LiPdAu (Imma)

LiPdAu was modelled from LiPt2 (Fd-3m) by replacing Pt by Pd, then making a 1 + 1 superlattice of Pd and Au (001) planes.

r2SCAN: meta-GGA DFT (VASP), gave the structure
HSE06: hybrid DFT (VASP), at the r2SCAN geometry
PBEsol: plane-wave DFT (VASP), relaxed for itself
PET-MAD-S 1.6: machine-learned potential, relaxed for itself

Computing times, on virtual CPUs of a shared AMD EPYC server
Method | k-points | One run
r2SCAN (VASP) | 10×10×10 | not given
r2SCAN (GPAW) | 10×10×10 | 7.4 min on 8 CPUs
PBEsol (VASP) | 10×10×10 | not given
rSCAN (VASP) | 10×10×10 | not given
MS0 (VASP) | 10×10×10 | not given
HSE06 (VASP) | 10×10×10 | not given
PET-MAD-S 1.6 | n/a | under 1 s on 1 CPU
PBEsol+DMFT (w2dynamics) | 8×8×8 | not given
One run is the wall time to compute the 6-atom cell from scratch, at fixed geometry with those k-points, plus any analysis of its bands, orbitals and charges, which differs between methods. HSE06 (VASP) takes its exact exchange from every second k-point along each axis. DMFT's k-points and times are for primitive cells, which can have fewer atoms, and one run covers its bands and all the iterations of its loop.

HSE06 tends to make a metal's bands too wide and its moments too large, so a GGA is often nearer to measurement. The density of states is a broadened average over interpolated bands, and can be 20% or more from the value at the Fermi level itself.

The crystal is orthorhombic (Imma). Its primitive cell in fractional coordinates:
a, b, c = 5.422, 5.271, 5.328 Å; α, β, γ = 119.65°, 120.59°, 90°
Li 0.0091 0.0091 0.0182
Li 0.7409 0.2409 0.4818
Au 0.375 0.625 0.25
Au 0.875 0.625 0.25
Pd 0.375 0.625 0.75
Pd 0.375 0.125 0.75

Property | r2SCAN | HSE06 | PBEsol | PET-MAD-S 1.6
Formation energy (eV/atom) | −0.334 | n/a | −0.283 | −0.326
Volume per atom (Å³) | 17.88 | n/a | 17.48 | 17.88
Bulk modulus (GPa) | n/a | n/a | n/a | 93
Density of states within 0.4 eV of E_F (states/eV per atom) | 0.34 | 0.25 | 0.37 | n/a

It has no band gap in r2SCAN. It has none in HSE06 either. Local-orbital BLYP in the program SIESTA disagrees on the volume per atom, giving 19.38 Å³. Dynamical mean-field theory (PBEsol+DMFT in w2dynamics; U = 5.1 eV and J = 0.7 eV on Pd d) describes the paramagnet at 600 K. Such results depend on U and J. The paramagnet is a Fermi liquid. It has a mass enhancement of 1.0 and no large unscreened d moment.

At 0 K, PET-MAD-S 1.6 finds no imaginary vibration in a supercell of 48 atoms.